MnNi5 (C2/m)

MnNi5 was built from FeNi5 (C2/m) by replacing Fe by Mn.

How was it computed?
The geometry is from PBEsol (VASP, 500 eV cutoff) under symmetry constraints. Single-point runs followed with r2SCAN (VASP). Values from the machine-learned potential MACE-MPA-0 follow a separate relaxation.

Computing times, on virtual CPUs of a shared Intel Xeon server
Method | k-points | One run
PBEsol (VASP) | 15×8×15 | not given
r2SCAN (VASP) | 15×8×15 | not given
MACE-MPA-0 | n/a | under 1 s on 1 CPU
PBEsol+DMFT (w2dynamics) | 14×8×14 | 21 min on 16 CPUs
One run is the wall time to compute the 6-atom cell from scratch, at fixed geometry with those k-points, plus any analysis of its bands, orbitals and charges, which differs between methods. DMFT's k-points and times are for primitive cells, which can have fewer atoms, and one run covers its bands and all the iterations of its loop.

The formation energy's elemental references include antiferromagnetic fcc Mn. The density of states is a broadened average over interpolated bands, and can be 20% or more from the value at the Fermi level itself. The spins were started parallel, and another order may lie lower.

What does the calculation predict?
Property | PBEsol | MACE-MPA-0 | r2SCAN
Formation energy (eV/atom) | −0.012 | −0.039 | n/a
Spin moment per atom (μB) | 0.95 | n/a | 1.15
Volume per atom (Å³) | 10.63 | 11.26 | n/a
Bulk modulus (GPa) | n/a | 178 | n/a
Density of states at E_F (states/eV per atom) | 1.35 | n/a | 0.82

It has no band gap in PBEsol, and the states at the Fermi level are mainly Ni d. Dynamical mean-field theory (PBEsol+DMFT in w2dynamics; U = 6 eV and J = 0.76 eV on Mn d; U = 8.5 eV and J = 0.93 eV on Ni d) describes the paramagnet at 600 K. Such results depend on U and J. The paramagnet is a metal whose carriers scatter off the localised d electrons of Mn, so no mass enhancement is given. It has unscreened d moments of up to 3.3 μB.

What is known of its stability?
At 0 K, MACE-MPA-0 finds no imaginary vibration in a supercell of 48 atoms.

Where are the atoms?
The crystal is monoclinic (C2/m). Its primitive cell in extended XYZ format, in Å:
6
Lattice="0 2.4798 0 -1.1466 0 4.8101 5.3493 -1.2399 -0.0089" pbc="T T T"
Mn 0 0 0
Ni -0.573 0 2.405
Ni 3.356 0 0.801
Ni 0.847 1.24 4
Ni 2.821 0 3.195
Ni 1.382 1.24 1.606